Relaxed structures: SrCa2TeO6

In SrCa2TeO6, one O atom in 18 was replaced by H, N or F. All runs used one cell of 30 atoms, in which the atoms and the lattice relaxed.

SrCa2TeO6 (R-3), relaxed in HSE06:
{"group": "R-3", "cell": {"a": 5.913, "c": 14.133}, "sites": [["Ca", "6c", 0, 0, 0.2778], ["O", "18f", 0.0167, 0.7469, 0.5811], ["Sr", "3a", 0, 0, 0], ["Te", "3b", 0, 0, 0.5]]}

SrCa2TeO6 (R-3), relaxed in PBEsol:
{"group": "R-3", "cell": {"a": 5.905, "c": 14.094}, "sites": [["Ca", "6c", 0, 0, 0.2779], ["O", "18f", 0.0171, 0.2724, 0.5822], ["Sr", "3a", 0, 0, 0], ["Te", "3b", 0, 0, 0.5]]}

SrCa2TeO6 (R-3), relaxed in r2SCAN+D3(BJ)-ATM:
{"group": "R-3", "cell": {"a": 5.908, "c": 14.053}, "sites": [["Ca", "6c", 0, 0, 0.2763], ["O", "18f", 0.0178, 0.7462, 0.5815], ["Sr", "3a", 0, 0, 0], ["Te", "3b", 0, 0, 0.5]]}

H substituting for O in SrCa2TeO6 (R-3), 1 in 18, spin-polarized, relaxed in PBEsol:
30
Lattice="-5.9214 0.0022 0.0062 2.9588 5.1359 0.0038 0.0147 -0.0192 -14.2584" pbc="T T T"
Ca -2.946 1.698 -13.461
O 0.717 2.009 -13.096
O -1.543 3.49 -13.079
O 0.859 4.716 -13.076
Te 0.019 3.395 -11.916
O -0.834 2.072 -10.772
O 1.599 3.293 -10.785
O -0.697 4.769 -10.739
Ca -2.951 5.115 -10.307
Sr -2.927 1.666 -9.536
Ca 0.043 3.365 -8.811
O -1.545 -0.011 -8.442
O -5.011 1.283 -8.389
O -2.178 3.62 -8.214
Te -2.933 5.065 -7.161
H -0.781 1.521 -5.865
O 2.042 3.818 -5.856
O -1.4 5.101 -5.816
Ca -3.042 1.768 -5.458
Sr -0.005 3.511 -4.641
Ca -2.935 5.129 -3.936
O -2.216 0.386 -3.548
O -4.525 1.82 -3.513
O -2.111 3.06 -3.48
Te -2.962 1.73 -2.342
O -3.817 0.39 -1.227
O -1.412 1.629 -1.178
O -3.682 3.106 -1.177
Ca -0.011 3.42 -0.76
Sr 2.957 5.134 -0.001

N substituting for O in SrCa2TeO6 (R-3), 1 in 18, spin-polarized, relaxed in HSE06:
30
Lattice="-5.9208 0.0212 0.0102 2.9421 5.1322 0.0127 0.0242 -0.0489 -14.1789" pbc="T T T"
Ca -2.945 1.674 -13.364
O 0.701 1.988 -12.968
O 0.86 4.676 -12.955
O -1.536 3.474 -12.944
Te 0.021 3.373 -11.807
O -0.821 2.076 -10.66
O 1.585 3.26 -10.692
O -0.668 4.758 -10.652
Ca -2.95 5.094 -10.251
Sr -2.917 1.67 -9.428
Ca 0.033 3.38 -8.675
O -1.46 -0.011 -8.363
O -5.017 1.308 -8.194
O -2.22 3.72 -8.211
Te -2.954 5.102 -7.097
N -0.754 1.378 -5.969
O 2.044 3.851 -5.93
O -1.419 5.003 -5.913
Ca -3.078 1.757 -5.488
Sr -0.037 3.465 -4.642
Ca 0.012 0.012 -3.93
O -2.249 0.379 -3.506
O -4.516 1.818 -3.484
O -2.146 3.058 -3.464
Te -2.967 1.736 -2.335
O -3.806 0.417 -1.209
O -1.423 1.645 -1.189
O -3.683 3.1 -1.175
Ca -0.017 3.431 -0.746
Sr 2.942 5.13 0.005

N substituting for O in SrCa2TeO6 (R-3), 1 in 18, spin-polarized, relaxed in PBEsol:
30
Lattice="-5.9126 0.0201 0.0089 2.9389 5.1223 0.0075 0.0213 -0.0329 -14.1369" pbc="T T T"
Ca -2.945 1.687 -13.328
O 0.701 1.986 -12.948
O -1.552 3.486 -12.924
O 0.865 4.696 -12.939
Te 0.019 3.385 -11.775
O 1.598 3.269 -10.651
O -0.827 2.081 -10.61
O -0.673 4.784 -10.61
Ca -2.947 5.1 -10.228
Sr -2.915 1.688 -9.403
Ca 0.033 3.397 -8.651
O -1.472 0.017 -8.359
O -4.996 1.348 -8.167
O -2.213 3.729 -8.223
Te -2.952 5.11 -7.079
N -0.76 1.367 -5.913
O 2.028 3.831 -5.912
O -1.398 4.985 -5.892
Ca -3.073 1.745 -5.474
Sr -0.039 3.446 -4.64
Ca 0.009 0.009 -3.921
O -2.244 0.355 -3.512
O -4.527 1.811 -3.491
O -2.138 3.055 -3.479
Te -2.965 1.729 -2.331
O -3.81 0.401 -1.19
O -1.407 1.637 -1.173
O -3.683 3.105 -1.158
Ca -0.017 3.422 -0.748
Sr 2.938 5.12 -0.002

N substituting for O in SrCa2TeO6 (R-3), 1 in 18, spin-polarized, relaxed in r2SCAN:
30
Lattice="-5.9294 0.022 0.0118 2.9457 5.1411 0.0099 0.0282 -0.0436 -14.1543" pbc="T T T"
Ca -2.946 1.683 -13.324
O 0.702 1.99 -12.952
O -1.541 3.492 -12.926
O 0.871 4.691 -12.94
Te 0.025 3.385 -11.787
O 1.599 3.266 -10.673
O -0.822 2.086 -10.634
O -0.661 4.781 -10.63
Ca -2.95 5.109 -10.251
Sr -2.917 1.682 -9.408
Ca 0.037 3.394 -8.649
O -1.46 0 -8.362
O -5.012 1.327 -8.171
O -2.219 3.736 -8.21
Te -2.957 5.118 -7.087
N -0.755 1.382 -5.949
O 2.038 3.855 -5.925
O -1.416 5.007 -5.898
Ca -3.085 1.759 -5.489
Sr -0.037 3.467 -4.632
Ca 0.011 0.01 -3.915
O -2.252 0.374 -3.505
O -4.529 1.822 -3.482
O -2.149 3.065 -3.464
Te -2.973 1.738 -2.33
O -3.815 0.412 -1.202
O -1.421 1.646 -1.181
O -3.69 3.107 -1.165
Ca -0.018 3.435 -0.756
Sr -2.985 5.16 0.009

N substituting for O in SrCa2TeO6 (R-3), 1 in 18, spin-polarized, relaxed in r2SCAN+D3(BJ)-ATM:
30
Lattice="-5.9127 0.0221 0.0123 2.9372 5.1281 0.0088 0.0296 -0.0415 -14.0997" pbc="T T T"
Ca -2.937 1.68 -13.263
O 0.699 1.982 -12.903
O -1.539 3.488 -12.876
O 0.874 4.683 -12.892
Te 0.026 3.379 -11.742
O -0.821 2.082 -10.591
O 1.6 3.255 -10.633
O -0.656 4.775 -10.588
Ca -2.94 5.098 -10.223
Sr -2.907 1.681 -9.37
Ca 0.039 3.388 -8.608
O -1.455 0.005 -8.334
O -2.212 3.727 -8.182
O -4.991 1.33 -8.133
Te -2.949 5.107 -7.06
N -0.752 1.382 -5.925
O 2.026 3.844 -5.906
O -1.41 4.991 -5.874
Ca -3.078 1.755 -5.477
Sr -0.037 3.457 -4.613
Ca 0.011 0.01 -3.894
O -2.245 0.371 -3.493
O -4.519 1.819 -3.47
O -2.141 3.059 -3.452
Te -2.965 1.733 -2.321
O -3.808 0.409 -1.197
O -1.415 1.64 -1.175
O -3.681 3.101 -1.159
Ca -0.019 3.427 -0.76
Sr -2.977 5.146 0.007
